Relaxed structures: Sr3Sn2O7

In Sr3Sn2O7, every Sn atom was replaced by Si, Ge or Pb. Each began in the structure of Sr3Sn2O7, and the atoms and the lattice relaxed within its symmetry.

Sr3Sn2O7 (Cmcm), relaxed in r2SCAN (VASP):
{"group": "Cmcm", "cell": {"a": 20.586, "b": 5.807, "c": 5.731}, "sites": [["O", "4c", 0, 0.3161, 0.25], ["O", "8e", 0.0843, 0, 0], ["O", "8e", 0.1102, 0.5, 0], ["O", "8g", 0.197, 0.1967, 0.25], ["Sn", "8g", 0.0984, 0.2511, 0.25], ["Sr", "4c", 0, 0.2467, 0.75], ["Sr", "8g", 0.1868, 0.2389, 0.75]]}

Sr3Sn2O7 (Cmcm), relaxed in PBEsol (Quantum ESPRESSO):
{"group": "Cmcm", "cell": {"a": 20.413, "b": 5.813, "c": 5.716}, "sites": [["O", "4c", 0, 0.3267, 0.25], ["O", "8e", 0.0823, 0, 0], ["O", "8e", 0.1133, 0.5, 0], ["O", "8g", 0.1977, 0.1887, 0.25], ["Sn", "8g", 0.0989, 0.2514, 0.25], ["Sr", "4c", 0, 0.2438, 0.75], ["Sr", "8g", 0.1871, 0.2373, 0.75]]}

Sr3Si2O7 (I4/mmm), relaxed in PBEsol (Quantum ESPRESSO):
{"group": "I4/mmm", "cell": {"a": 3.678, "c": 19.48}, "sites": [["O", "2a", 0, 0, 0], ["O", "4e", 0, 0, 0.1861], ["O", "8g", 0, 0.5, 0.0933], ["Si", "4e", 0, 0, 0.094], ["Sr", "2b", 0, 0, 0.5], ["Sr", "4e", 0, 0, 0.3162]]}

Sr3Ge2O7 (I4/mmm), relaxed in PBEsol (Quantum ESPRESSO):
{"group": "I4/mmm", "cell": {"a": 3.824, "c": 19.853}, "sites": [["Ge", "4e", 0, 0, 0.4035], ["O", "2b", 0, 0, 0.5], ["O", "4e", 0, 0, 0.3083], ["O", "8g", 0, 0.5, 0.0951], ["Sr", "2a", 0, 0, 0], ["Sr", "4e", 0, 0, 0.1839]]}

Sr3Pb2O7 (Cmcm), unstable to distortion according to a learned potential, relaxed in PBEsol (Quantum ESPRESSO):
{"group": "Cmcm", "cell": {"a": 20.698, "b": 6.059, "c": 5.914}, "sites": [["O", "4c", 0, 0.3591, 0.25], ["O", "8e", 0.0773, 0, 0], ["O", "8e", 0.125, 0.5, 0], ["O", "8g", 0.2006, 0.166, 0.25], ["Pb", "8g", 0.1006, 0.2542, 0.25], ["Sr", "4c", 0, 0.2277, 0.75], ["Sr", "8g", 0.1887, 0.2345, 0.75]]}

Sr3Ge2O7 (Cmcm), held on the lattice of Sr3Sn2O7, relaxed in r2SCAN (VASP):
{"group": "Cmcm", "cell": {"a": 20.588, "b": 5.807, "c": 5.732}, "sites": [["Ge", "8g", 0.0933, 0.2502, 0.25], ["O", "4c", 0, 0.2754, 0.25], ["O", "8e", 0.0885, 0, 0], ["O", "8e", 0.0962, 0.5, 0], ["O", "8g", 0.1841, 0.234, 0.25], ["Sr", "4c", 0, 0.254, 0.75], ["Sr", "8g", 0.1765, 0.2435, 0.75]]}

Sr3Ge2O7 (Cmcm), held on the lattice of Sr3Sn2O7, relaxed in PBEsol (Quantum ESPRESSO):
{"group": "Cmcm", "cell": {"a": 20.414, "b": 5.813, "c": 5.716}, "sites": [["Ge", "8g", 0.0944, 0.251, 0.25], ["O", "4c", 0, 0.2927, 0.25], ["O", "8e", 0.0865, 0, 0], ["O", "8e", 0.1001, 0.5, 0], ["O", "8g", 0.1856, 0.2218, 0.25], ["Sr", "4c", 0, 0.2534, 0.75], ["Sr", "8g", 0.1771, 0.2374, 0.75]]}
